Relaxed structures: VNbO4

In VNbO4, every V atom was replaced by Ti or Ru. Each began in the structure of VNbO4, and the atoms and the lattice relaxed within its symmetry.

VNbO4 (Cmmm), spin-polarized, unstable to distortion according to a learned potential, relaxed in WC (SIESTA):
{"group": "Cmmm", "cell": {"a": 6.575, "b": 6.664, "c": 2.965}, "sites": [["Nb", "2a", 0, 0, 0], ["O", "4g", 0.1962, 0.5, 0], ["O", "4j", 0, 0.2035, 0.5], ["V", "2c", 0, 0.5, 0.5]]}

TiNbO4 (Cmmm), relaxed in PBEsol (VASP):
{"group": "Cmmm", "cell": {"a": 6.621, "b": 6.756, "c": 2.955}, "sites": [["Nb", "2a", 0, 0, 0], ["O", "4g", 0.1969, 0.5, 0], ["O", "4j", 0, 0.2058, 0.5], ["Ti", "2c", 0, 0.5, 0.5]]}

TiNbO4 (Cmmm), relaxed in WC (SIESTA):
{"group": "Cmmm", "cell": {"a": 6.629, "b": 6.764, "c": 2.96}, "sites": [["Nb", "2a", 0, 0, 0], ["O", "4g", 0.1961, 0.5, 0], ["O", "4j", 0, 0.2067, 0.5], ["Ti", "2c", 0, 0.5, 0.5]]}

RuNbO4 (Cmmm), spin-polarized, unstable to distortion according to a learned potential, relaxed in PBEsol (VASP):
{"group": "Cmmm", "cell": {"a": 6.495, "b": 6.594, "c": 3.091}, "sites": [["Nb", "2a", 0, 0, 0], ["O", "4g", 0.1933, 0.5, 0], ["O", "4j", 0, 0.1955, 0.5], ["Ru", "2c", 0, 0.5, 0.5]]}

RuNbO4 (Cmmm), spin-polarized, unstable to distortion according to a learned potential, relaxed in r2SCAN (VASP) (doubtful):
{"group": "Cmmm", "cell": {"a": 6.644, "b": 6.687, "c": 3.048}, "sites": [["Nb", "2a", 0, 0, 0], ["O", "4g", 0.2011, 0.5, 0], ["O", "4j", 0, 0.1943, 0.5], ["Ru", "2c", 0, 0.5, 0.5]]}

RuNbO4 (Cmmm), spin-polarized, unstable to distortion according to a learned potential, relaxed in WC (SIESTA):
{"group": "Cmmm", "cell": {"a": 6.504, "b": 6.603, "c": 3.106}, "sites": [["Nb", "2a", 0, 0, 0], ["O", "4g", 0.193, 0.5, 0], ["O", "4j", 0, 0.1954, 0.5], ["Ru", "2c", 0, 0.5, 0.5]]}

RuNbO4 (Cmmm), held on the lattice of VNbO4, spin-polarized, relaxed in PBEsol (VASP):
{"group": "Cmmm", "cell": {"a": 6.568, "b": 6.661, "c": 2.954}, "sites": [["Nb", "2a", 0, 0, 0], ["O", "4g", 0.2006, 0.5, 0], ["O", "4j", 0, 0.2009, 0.5], ["Ru", "2c", 0, 0.5, 0.5]]}

RuNbO4 (Cmmm), held on the lattice of VNbO4, spin-polarized, relaxed in WC (SIESTA):
{"group": "Cmmm", "cell": {"a": 6.575, "b": 6.664, "c": 2.965}, "sites": [["Nb", "2a", 0, 0, 0], ["O", "4g", 0.2004, 0.5, 0], ["O", "4j", 0, 0.2008, 0.5], ["Ru", "2c", 0, 0.5, 0.5]]}
